Relaxed structures: PtSeTe

In PtSeTe, every Pt atom was replaced by V or Sn. Each began in the structure of PtSeTe, and the atoms and the lattice relaxed within its symmetry.

PtSeTe (C2/m), relaxed in BEEF-vdW (VASP):
{"group": "C2/m", "cell": {"a": 13.146, "b": 3.946, "c": 6.797, "beta": 120.15}, "sites": [["Pt", "2a", 0, 0, 0], ["Pt", "2d", 0, 0.5, 0.5], ["Se", "4i", 0.1073, 0.5, 0.2731], ["Te", "4i", 0.1313, 0, 0.7915]]}

VSeTe (C2/m), spin-polarized, relaxed in BEEF-vdW (VASP) (doubtful):
{"group": "C2/m", "cell": {"a": 15.022, "b": 3.458, "c": 6.096, "beta": 110.23}, "sites": [["Se", "4i", 0.1074, 0.5, 0.2615], ["Te", "4i", 0.1286, 0, 0.7749], ["V", "2a", 0, 0, 0], ["V", "2d", 0, 0.5, 0.5]]}

SnSeTe (C2/m), relaxed in BEEF-vdW (VASP) (doubtful: it relaxed to a cell whose proportions differ from the given one's by over 8%):
{"group": "C2/m", "cell": {"a": 15.24, "b": 4.034, "c": 7.018, "beta": 115.41}, "sites": [["Se", "4i", 0.1129, 0.5, 0.2744], ["Sn", "2a", 0, 0, 0], ["Sn", "2d", 0, 0.5, 0.5], ["Te", "4i", 0.1339, 0, 0.7912]]}

SnSeTe (C2/m), held on the lattice of PtSeTe, relaxed in PBEsol (our DFT code):
{"group": "C2/m", "cell": {"a": 12.176, "b": 3.898, "c": 6.743, "beta": 122.24}, "sites": [["Se", "4i", 0.1483, 0.5, 0.3177], ["Sn", "2a", 0, 0, 0], ["Sn", "2d", 0, 0.5, 0.5], ["Te", "4i", 0.164, 0, 0.8185]]}

SnSeTe (C2/m), held on the lattice of PtSeTe, relaxed in BEEF-vdW (VASP):
{"group": "C2/m", "cell": {"a": 13.149, "b": 3.946, "c": 6.797, "beta": 120.14}, "sites": [["Se", "4i", 0.139, 0.5, 0.3058], ["Sn", "2a", 0, 0, 0], ["Sn", "2d", 0, 0.5, 0.5], ["Te", "4i", 0.159, 0, 0.8157]]}
